Relaxed structures: Au2O

One point defect at a time was put into Au2O: O vacancy; Au vacancy; Au interstitial. The perfect cell has 24 atoms. Its lattice was held, and the atoms relaxed.

Au2O (Pn-3m), relaxed in optB88-vdW (SIESTA):
{"group": "Pn-3m", "origin": 2, "cell": {"a": 4.778}, "sites": [["Au", "4b", 0, 0, 0], ["O", "2a", 0.25, 0.25, 0.25]]}

A neutral O vacancy in Au2O (Pn-3m), 24-atom cell, relaxed in r2SCAN (VASP):
{"group": "I-43m", "cell": {"a": 9.465}, "sites": [["Au", "8c", 0.1028, 0.1028, 0.1028], ["Au", "24g", 0.1248, 0.3722, 0.3722], ["O", "6b", 0, 0, 0.5], ["O", "8c", 0.2425, 0.2425, 0.2425]]}

A neutral O vacancy in Au2O (Pn-3m), 24-atom cell, relaxed in PBEsol (Quantum ESPRESSO):
{"group": "I-43m", "cell": {"a": 9.39}, "sites": [["Au", "8c", 0.1028, 0.1028, 0.1028], ["Au", "24g", 0.1244, 0.3717, 0.3717], ["O", "6b", 0, 0, 0.5], ["O", "8c", 0.2411, 0.2411, 0.2411]]}

A neutral O vacancy in Au2O (Pn-3m), 24-atom cell, relaxed in optB88-vdW (SIESTA):
{"group": "I-43m", "cell": {"a": 9.557}, "sites": [["Au", "8c", 0.1043, 0.1043, 0.1043], ["Au", "24g", 0.1256, 0.3725, 0.3725], ["O", "6b", 0, 0, 0.5], ["O", "8c", 0.2418, 0.2418, 0.2418]]}

A neutral Au vacancy in Au2O (Pn-3m), 24-atom cell, relaxed in r2SCAN (VASP) (doubtful):
{"group": "R-3m", "cell": {"a": 13.385, "c": 8.197}, "sites": [["Au", "9e", 0, 0.5, 0], ["Au", "18f", 0, 0.2531, 0], ["Au", "18h", 0.081, 0.1619, 0.6768], ["O", "6c", 0, 0, 0.2332], ["O", "18h", 0.0038, 0.5019, 0.2529]]}

A neutral Au vacancy in Au2O (Pn-3m), 24-atom cell, relaxed in PBEsol (Quantum ESPRESSO):
{"group": "R-3m", "cell": {"a": 13.28, "c": 8.132}, "sites": [["Au", "9e", 0, 0.5, 0], ["Au", "18f", 0, 0.2578, 0], ["Au", "18h", 0.0801, 0.1603, 0.6879], ["O", "6c", 0, 0, 0.2133], ["O", "18h", 0.0078, 0.5039, 0.2547]]}

A neutral Au vacancy in Au2O (Pn-3m), 24-atom cell, relaxed in optB88-vdW (SIESTA):
{"group": "R-3m", "cell": {"a": 13.515, "c": 8.276}, "sites": [["Au", "9e", 0, 0.5, 0], ["Au", "18f", 0, 0.2561, 0], ["Au", "18h", 0.0798, 0.1596, 0.6866], ["O", "6c", 0, 0, 0.209], ["O", "18h", 0.0076, 0.5038, 0.2544]]}

A neutral Au interstitial in Au2O (Pn-3m), 24-atom cell, relaxed in r2SCAN (VASP):
25
Lattice="4.7324 4.7324 4.7324 -4.7324 4.7324 -4.7324 -4.7324 4.7324 4.7324" pbc="T T T"
Au -3.549 4.938 -2.571
Au -1.56 3.351 -1.555
Au -5.915 8.031 -0.932
Au -2.433 6.451 -0.301
O -4.332 5.021 0.248
O -4.793 9.382 0.163
Au 0.067 7.399 0.647
Au -1.116 1.291 1.003
Au -5.915 5.944 1.155
Au -3.385 3.603 1.365
Au -3.364 8.505 1.355
Au -1.183 5.228 1.871
O 1.965 6.85 2.078
O -2.305 11.668 2.449
O -2.019 7.584 2.558
Au -3.734 10.476 3.326
Au 1.019 5.733 3.496
Au -3.318 6.293 3.481
Au -0.807 8.654 3.748
O -5.08 9.273 4.247
O -4.696 5.079 4.35
Au -3.78 8.35 5.538
Au -1.25 6.096 5.808
O -2.402 7.481 6.752
Au -1.183 8.672 7.891

A neutral Au interstitial in Au2O (Pn-3m), 24-atom cell, relaxed in PBEsol (Quantum ESPRESSO):
25
Lattice="4.6952 4.6952 4.6952 -4.6952 4.6952 -4.6952 -4.6952 4.6952 4.6952" pbc="T T T"
Au -3.521 4.933 -2.586
Au -1.622 3.283 -1.567
Au -5.869 7.944 -0.902
Au -2.396 6.422 -0.313
O -4.729 9.281 0.195
O -4.229 5.045 0.279
Au 0.049 7.355 0.621
Au -1.131 1.282 0.977
Au -5.869 5.912 1.13
Au -3.366 3.577 1.395
Au -3.266 8.443 1.371
Au -1.174 5.169 1.874
O 1.881 6.764 1.998
O -2.314 11.543 2.457
O -1.901 7.527 2.561
Au -3.777 10.367 3.295
Au 1.018 5.647 3.466
Au -3.229 6.264 3.477
Au -0.725 8.61 3.76
O -5.141 9.177 4.21
O -4.636 5.055 4.299
Au -3.813 8.261 5.474
Au -1.216 6.066 5.761
O -2.406 7.439 6.683
Au -1.174 8.637 7.796

A neutral Au interstitial in Au2O (Pn-3m), 24-atom cell, relaxed in optB88-vdW (SIESTA):
25
Lattice="4.7783 4.7783 4.7783 -4.7783 4.7783 -4.7783 -4.7783 4.7783 4.7783" pbc="T T T"
Au -3.584 5.015 -2.626
Au -1.525 3.435 -1.518
Au -5.973 8.095 -0.928
Au -2.453 6.448 -0.322
O -4.815 9.504 0.138
O -4.409 5.082 0.161
Au 0.064 7.49 0.719
Au -1.176 1.303 0.979
Au -5.973 6.018 1.149
Au -3.474 3.637 1.319
Au -3.409 8.567 1.343
Au -1.195 5.253 1.914
O 2.02 7.007 2.085
O -2.353 11.807 2.442
O -2.049 7.56 2.512
Au -3.759 10.603 3.379
Au 1.084 5.849 3.53
Au -3.377 6.309 3.52
Au -0.864 8.686 3.733
O -5.119 9.434 4.385
O -4.708 5.052 4.451
Au -3.79 8.426 5.636
Au -1.214 6.189 5.865
O -2.459 7.495 6.894
Au -1.195 8.749 7.975
